Computed properties of Ti8Al2C3N3 (P3m1)

The starting structure is that of Ti4AlN3 (P6_3/mmc), with half of the N replaced by C in one ordered arrangement.

PBE: plane-wave DFT (VASP), gave the structure
PET-OMat-S: machine-learned potential, relaxed for itself

Computing times, on virtual CPUs of a shared server
Method | k-points | One run
PBE (VASP) | 12×12×1 | 2.4 min on 6 CPUs
PET-OMat-S | n/a | under 1 s on 1 CPU
One run is the wall time to compute the 16-atom cell from scratch, at fixed geometry with those k-points, plus any analysis of its bands, orbitals and charges, which differs between methods.

The density of states is a broadened average over interpolated bands, and can be 20% or more from the value at the Fermi level itself. The formation energy's elemental references include diamond-cubic C.

The crystal is trigonal (P3m1). Its primitive cell in extended XYZ format, in Å:
16
Lattice="3.0411 0 0 -1.5206 2.6337 0 0 0 23.4958" pbc="T T T"
C 1.521 0.878 14.238
C 0 0 9.229
C 1.521 0.878 21.025
N 0 0 2.489
N 0 1.756 11.733
N 0 1.756 0.056
Al 0 0 17.625
Al 1.521 0.878 5.849
Ti 1.521 0.878 10.513
Ti 0 0 12.95
Ti 0 1.756 15.345
Ti 0 1.756 3.611
Ti 0 1.756 19.898
Ti 0 0 22.271
Ti 0 1.756 8.118
Ti 1.521 0.878 1.267

At 0 K, PET-OMat-S finds no imaginary vibration in a supercell of 64 atoms.

Method | Formation energy (eV/atom) | Volume per atom (Å³) | Bulk modulus (GPa) | Density of states within 0.4 eV of E_F (states/eV per atom)
PBE | −1.158 | 11.76 | n/a | 0.44
PET-OMat-S | −1.169 | 11.78 | 178 | n/a

It has no band gap in PBE, and the states at the Fermi level are mainly Ti d. The tight-binding model GFN1-xTB disagrees on the volume per atom, giving 10.65 Å³.